Relaxed structures: InGaO3

The amount of Re in InGaO3 was varied, by putting it in place of one Ga atom in cells of 40 and 20 atoms. In each cell the atoms and the lattice relaxed.

Re substituting for Ga in InGaO3 (P63/mmc), 12.5% Re, spin-polarized, relaxed in r2SCAN (VASP):
{"group": "P-6m2", "cell": {"a": 6.71, "c": 12.086}, "sites": [["Ga", "1f", "2/3", "1/3", 0.5], ["Ga", "3j", 0.002, 0.501, 0], ["Ga", "3k", 0.1667, 0.3334, 0.5], ["In", "2h", "1/3", "2/3", 0.2511], ["In", "6n", 0.3358, 0.1679, 0.2525], ["O", "1c", "1/3", "2/3", 0], ["O", "1d", "1/3", "2/3", 0.5], ["O", "2g", 0, 0, 0.1676], ["O", "2i", "2/3", "1/3", 0.3383], ["O", "3j", 0.3561, 0.178, 0], ["O", "3k", 0.334, 0.167, 0.5], ["O", "6n", 0.002, 0.501, 0.1646], ["O", "6n", 0.1663, 0.3326, 0.3381], ["Re", "1a", 0, 0, 0]]}

Re substituting for Ga in InGaO3 (P63/mmc), 12.5% Re, spin-polarized, relaxed in PBEsol (VASP):
{"group": "P-6m2", "cell": {"a": 6.715, "c": 12.088}, "sites": [["Ga", "1f", "2/3", "1/3", 0.5], ["Ga", "3j", 0.0032, 0.5016, 0], ["Ga", "3k", 0.1669, 0.3338, 0.5], ["In", "2h", "1/3", "2/3", 0.2497], ["In", "6n", 0.3359, 0.1679, 0.2535], ["O", "1c", "1/3", "2/3", 0], ["O", "1d", "1/3", "2/3", 0.5], ["O", "2g", 0, 0, 0.166], ["O", "2i", "2/3", "1/3", 0.3382], ["O", "3j", 0.3442, 0.1721, 0], ["O", "3k", 0.3333, 0.1667, 0.5], ["O", "6n", 0.1668, 0.3335, 0.3371], ["O", "6n", 0.5002, 0.0004, 0.163], ["Re", "1a", 0, 0, 0]]}

Re substituting for Ga in InGaO3 (P63/mmc), 25% Re, spin-polarized, relaxed in r2SCAN (VASP):
20
Lattice="3.3489 0 0 -1.6745 2.9003 0 0 0 24.3868" pbc="T T T"
O 0 1.934 0.945
O 0 0 3.048
Re 0 1.934 3.048
O 0 1.934 5.152
In 0 0 6.239
O 1.674 0.967 7.261
O 0 0 9.21
Ga 1.674 0.967 9.235
O 1.674 0.967 11.186
In 0 0 12.241
O 0 1.934 13.282
O 0 0 15.242
Ga 0 1.934 15.242
O 0 1.934 17.202
In 0 0 18.242
O 1.674 0.967 19.298
Ga 1.674 0.967 21.248
O 0 0 21.274
O 1.674 0.967 23.222
In 0 0 24.245

Re substituting for Ga in InGaO3 (P63/mmc), 25% Re, spin-polarized, relaxed in PBEsol (VASP) (doubtful):
20
Lattice="3.3389 0 0 -1.6694 2.8915 0 0 0 24.4443" pbc="T T T"
O 0 1.928 0.952
O 0 0 3.056
Re 0 1.928 3.056
O 0 1.928 5.159
In 0 0 6.253
O 1.669 0.964 7.279
O 0 0 9.232
Ga 1.669 0.964 9.259
O 1.669 0.964 11.213
In 0 0 12.271
O 0 1.928 13.315
O 0 0 15.278
Ga 0 1.928 15.278
O 0 1.928 17.241
In 0 0 18.285
O 1.669 0.964 19.343
O 0 0 21.324
Ga 1.669 0.964 21.297
O 1.669 0.964 23.277
In 0 0 24.302
